Relaxed structures: BaMg5Al2

In BaMg5Al2, one Al atom in 16 was replaced by Si or Zn. All runs used one cell of 64 atoms, in which the atoms and the lattice relaxed.

BaMg5Al2 (Immm), relaxed in PBEsol:
{"group": "Immm", "cell": {"a": 4.539, "b": 8.312, "c": 10.879}, "sites": [["Al", "4j", 0, 0.5, 0.255], ["Ba", "2a", 0, 0, 0], ["Mg", "2d", 0, 0.5, 0], ["Mg", "8l", 0, 0.1822, 0.3455]]}

BaMg5Al2 (Immm), relaxed in r2SCAN+D3(BJ)-ATM:
{"group": "Immm", "cell": {"a": 4.559, "b": 8.298, "c": 10.935}, "sites": [["Al", "4j", 0, 0.5, 0.2528], ["Ba", "2a", 0, 0, 0], ["Mg", "2d", 0, 0.5, 0], ["Mg", "8l", 0, 0.1813, 0.3443]]}

BaMg5Al2 (Immm), relaxed in HSE06:
{"group": "Immm", "cell": {"a": 4.59, "b": 8.356, "c": 10.988}, "sites": [["Al", "4j", 0, 0.5, 0.2527], ["Ba", "2a", 0, 0, 0], ["Mg", "2d", 0, 0.5, 0], ["Mg", "8l", 0, 0.1817, 0.3437]]}

Si substituting for Al in BaMg5Al2 (Immm), 1 in 16, relaxed in r2SCAN:
{"group": "Fmm2", "cell": {"a": 16.636, "b": 18.287, "c": 21.983}, "sites": [["Al", "4a", 0, 0, 0.0015], ["Al", "4a", 0, 0, 0.5001], ["Al", "4a", 0, 0, 0.749], ["Al", "8c", 0, 0.2497, 0.5013], ["Al", "8c", 0, 0.2498, 0.7487], ["Al", "16e", 0.2492, 0.1243, 0.2513], ["Al", "16e", 0.2498, 0.1251, 0.4989], ["Ba", "8b", 0.25, 0.25, 0.3749], ["Ba", "8c", 0, 0.1237, 0.1269], ["Ba", "8c", 0, 0.1245, 0.6242], ["Ba", "8d", 0.2475, 0, 0.8758], ["Mg", "4a", 0, 0, 0.3734], ["Mg", "4a", 0, 0, 0.8751], ["Mg", "8c", 0, 0.2491, 0.3748], ["Mg", "8d", 0.1564, 0, 0.2039], ["Mg", "8d", 0.1594, 0, 0.5467], ["Mg", "8d", 0.1594, 0, 0.0477], ["Mg", "8d", 0.1598, 0, 0.7024], ["Mg", "16e", 0.0898, 0.1237, 0.2964], ["Mg", "16e", 0.0905, 0.1254, 0.9533], ["Mg", "16e", 0.0907, 0.1246, 0.4519], ["Mg", "16e", 0.0907, 0.1251, 0.7972], ["Mg", "16e", 0.1594, 0.2499, 0.5472], ["Mg", "16e", 0.1594, 0.2497, 0.7028], ["Mg", "16e", 0.2489, 0.1242, 0.1251], ["Si", "4a", 0, 0, 0.2506]]}

Si substituting for Al in BaMg5Al2 (Immm), 1 in 16, relaxed in PBEsol:
{"group": "Fmm2", "cell": {"a": 16.592, "b": 18.084, "c": 21.754}, "sites": [["Al", "4a", 0, 0, 0.0028], ["Al", "4a", 0, 0, 0.5013], ["Al", "4a", 0, 0, 0.7477], ["Al", "8c", 0, 0.2496, 0.7475], ["Al", "8c", 0, 0.2497, 0.5025], ["Al", "16e", 0.2494, 0.1243, 0.2525], ["Al", "16e", 0.2498, 0.1251, 0.4977], ["Ba", "8b", 0.25, 0.25, 0.3749], ["Ba", "8c", 0, 0.1235, 0.1272], ["Ba", "8c", 0, 0.1246, 0.6242], ["Ba", "8d", 0.2477, 0, 0.8758], ["Mg", "4a", 0, 0, 0.3734], ["Mg", "4a", 0, 0, 0.8752], ["Mg", "8c", 0, 0.2492, 0.3748], ["Mg", "8d", 0.1557, 0, 0.203], ["Mg", "8d", 0.1588, 0, 0.5476], ["Mg", "8d", 0.1588, 0, 0.0484], ["Mg", "8d", 0.1591, 0, 0.7015], ["Mg", "16e", 0.0902, 0.1235, 0.297], ["Mg", "16e", 0.0911, 0.1254, 0.9524], ["Mg", "16e", 0.0913, 0.1246, 0.4511], ["Mg", "16e", 0.0913, 0.125, 0.7981], ["Mg", "16e", 0.1588, 0.2497, 0.7019], ["Mg", "16e", 0.1588, 0.2499, 0.5481], ["Mg", "16e", 0.2489, 0.1243, 0.125], ["Si", "4a", 0, 0, 0.2494]]}

Si substituting for Al in BaMg5Al2 (Immm), 1 in 16, relaxed in HSE06:
{"group": "Fmm2", "cell": {"a": 16.675, "b": 18.292, "c": 21.962}, "sites": [["Al", "4a", 0, 0, 0.0016], ["Al", "4a", 0, 0, 0.5002], ["Al", "4a", 0, 0, 0.7489], ["Al", "8c", 0, 0.2497, 0.5014], ["Al", "8c", 0, 0.2498, 0.7486], ["Al", "16e", 0.2492, 0.1243, 0.2513], ["Al", "16e", 0.2498, 0.1251, 0.4988], ["Ba", "8b", 0.25, 0.25, 0.3748], ["Ba", "8c", 0, 0.1237, 0.1271], ["Ba", "8c", 0, 0.1245, 0.6241], ["Ba", "8d", 0.2476, 0, 0.8758], ["Mg", "4a", 0, 0, 0.3734], ["Mg", "4a", 0, 0, 0.8751], ["Mg", "8c", 0, 0.249, 0.3748], ["Mg", "8d", 0.156, 0, 0.2039], ["Mg", "8d", 0.159, 0, 0.0478], ["Mg", "8d", 0.1591, 0, 0.5467], ["Mg", "8d", 0.1594, 0, 0.7023], ["Mg", "16e", 0.09, 0.1235, 0.2963], ["Mg", "16e", 0.0908, 0.1254, 0.9534], ["Mg", "16e", 0.091, 0.1251, 0.7971], ["Mg", "16e", 0.091, 0.1246, 0.4519], ["Mg", "16e", 0.1591, 0.2498, 0.5471], ["Mg", "16e", 0.1592, 0.2496, 0.7028], ["Mg", "16e", 0.2488, 0.1241, 0.1251], ["Si", "4a", 0, 0, 0.2506]]}

Zn substituting for Al in BaMg5Al2 (Immm), 1 in 16, relaxed in r2SCAN:
{"group": "Fmm2", "cell": {"a": 16.65, "b": 18.364, "c": 21.955}, "sites": [["Al", "4a", 0, 0, 0.0011], ["Al", "4a", 0, 0, 0.501], ["Al", "4a", 0, 0, 0.7484], ["Al", "8c", 0, 0.2494, 0.2488], ["Al", "8c", 0, 0.25, 0.0011], ["Al", "16e", 0.2496, 0.1249, 0.2513], ["Al", "16e", 0.25, 0.1249, 0.9988], ["Ba", "8b", 0.25, 0.25, 0.3749], ["Ba", "8c", 0, 0.1244, 0.1252], ["Ba", "8c", 0, 0.125, 0.6251], ["Ba", "8d", 0.2496, 0, 0.375], ["Mg", "4a", 0, 0, 0.3733], ["Mg", "4a", 0, 0, 0.8748], ["Mg", "8c", 0, 0.2497, 0.3748], ["Mg", "8d", 0.1566, 0, 0.2047], ["Mg", "8d", 0.1592, 0, 0.0472], ["Mg", "8d", 0.1593, 0, 0.5468], ["Mg", "8d", 0.1605, 0, 0.7034], ["Mg", "16e", 0.0899, 0.1234, 0.296], ["Mg", "16e", 0.0906, 0.1249, 0.953], ["Mg", "16e", 0.0906, 0.125, 0.7967], ["Mg", "16e", 0.0906, 0.1247, 0.453], ["Mg", "16e", 0.1594, 0.25, 0.047], ["Mg", "16e", 0.1596, 0.2499, 0.2033], ["Mg", "16e", 0.2494, 0.1247, 0.1252], ["Zn", "4a", 0, 0, 0.2498]]}

Zn substituting for Al in BaMg5Al2 (Immm), 1 in 16, relaxed in PBEsol:
{"group": "Fmm2", "cell": {"a": 16.604, "b": 18.168, "c": 21.709}, "sites": [["Al", "4a", 0, 0, 0.0024], ["Al", "4a", 0, 0, 0.5022], ["Al", "4a", 0, 0, 0.747], ["Al", "8c", 0, 0.2494, 0.2474], ["Al", "8c", 0, 0.25, 0.0024], ["Al", "16e", 0.2495, 0.1249, 0.2527], ["Al", "16e", 0.25, 0.125, 0.9976], ["Ba", "8b", 0.25, 0.25, 0.3749], ["Ba", "8c", 0, 0.1244, 0.1251], ["Ba", "8c", 0, 0.125, 0.6251], ["Ba", "8d", 0.2496, 0, 0.375], ["Mg", "4a", 0, 0, 0.3734], ["Mg", "4a", 0, 0, 0.8748], ["Mg", "8c", 0, 0.2497, 0.3748], ["Mg", "8d", 0.1558, 0, 0.2038], ["Mg", "8d", 0.1587, 0, 0.0481], ["Mg", "8d", 0.1588, 0, 0.5478], ["Mg", "8d", 0.16, 0, 0.7027], ["Mg", "16e", 0.0903, 0.1233, 0.2968], ["Mg", "16e", 0.0911, 0.1249, 0.9521], ["Mg", "16e", 0.0911, 0.125, 0.7975], ["Mg", "16e", 0.0911, 0.1247, 0.452], ["Mg", "16e", 0.1589, 0.25, 0.5479], ["Mg", "16e", 0.1592, 0.25, 0.7025], ["Mg", "16e", 0.2493, 0.1247, 0.1253], ["Zn", "4a", 0, 0, 0.2486]]}

Zn substituting for Al in BaMg5Al2 (Immm), 1 in 16, relaxed in r2SCAN+D3(BJ)-ATM:
{"group": "Fmm2", "cell": {"a": 16.566, "b": 18.249, "c": 21.834}, "sites": [["Al", "4a", 0, 0, 0.0013], ["Al", "4a", 0, 0, 0.5012], ["Al", "4a", 0, 0, 0.7482], ["Al", "8c", 0, 0.2494, 0.2486], ["Al", "8c", 0, 0.25, 0.0013], ["Al", "16e", 0.2496, 0.1249, 0.2515], ["Al", "16e", 0.25, 0.1249, 0.9987], ["Ba", "8b", 0.25, 0.25, 0.375], ["Ba", "8c", 0, 0.1244, 0.1251], ["Ba", "8c", 0, 0.125, 0.6251], ["Ba", "8d", 0.2496, 0, 0.375], ["Mg", "4a", 0, 0, 0.3734], ["Mg", "4a", 0, 0, 0.8748], ["Mg", "8c", 0, 0.2497, 0.3748], ["Mg", "8d", 0.1565, 0, 0.2044], ["Mg", "8d", 0.1591, 0, 0.0475], ["Mg", "8d", 0.1593, 0, 0.5471], ["Mg", "8d", 0.1604, 0, 0.7031], ["Mg", "16e", 0.09, 0.1234, 0.2963], ["Mg", "16e", 0.0906, 0.1249, 0.9527], ["Mg", "16e", 0.0906, 0.125, 0.797], ["Mg", "16e", 0.0906, 0.1247, 0.4527], ["Mg", "16e", 0.1593, 0.25, 0.0473], ["Mg", "16e", 0.1596, 0.2499, 0.203], ["Mg", "16e", 0.2493, 0.1247, 0.1252], ["Zn", "4a", 0, 0, 0.2496]]}

Zn substituting for Al in BaMg5Al2 (Immm), 1 in 16, relaxed in HSE06:
{"group": "Fmm2", "cell": {"a": 16.699, "b": 18.382, "c": 21.934}, "sites": [["Al", "4a", 0, 0, 0.0013], ["Al", "4a", 0, 0, 0.5016], ["Al", "4a", 0, 0, 0.7482], ["Al", "8c", 0, 0.2492, 0.2485], ["Al", "8c", 0, 0.25, 0.5012], ["Al", "16e", 0.2497, 0.125, 0.2515], ["Al", "16e", 0.2499, 0.1249, 0.9986], ["Ba", "8b", 0.25, 0.25, 0.3749], ["Ba", "8c", 0, 0.1248, 0.1247], ["Ba", "8c", 0, 0.1251, 0.6252], ["Ba", "8d", 0.2494, 0, 0.3749], ["Mg", "4a", 0, 0, 0.3738], ["Mg", "4a", 0, 0, 0.8748], ["Mg", "8c", 0, 0.2499, 0.3748], ["Mg", "8d", 0.1572, 0, 0.2044], ["Mg", "8d", 0.1589, 0, 0.0471], ["Mg", "8d", 0.1591, 0, 0.5468], ["Mg", "8d", 0.1601, 0, 0.7037], ["Mg", "16e", 0.0904, 0.1238, 0.2962], ["Mg", "16e", 0.0908, 0.1248, 0.9531], ["Mg", "16e", 0.0908, 0.125, 0.7966], ["Mg", "16e", 0.0908, 0.1246, 0.4531], ["Mg", "16e", 0.1591, 0.25, 0.0468], ["Mg", "16e", 0.1594, 0.2499, 0.2035], ["Mg", "16e", 0.2495, 0.1249, 0.1252], ["Zn", "4a", 0, 0, 0.249]]}
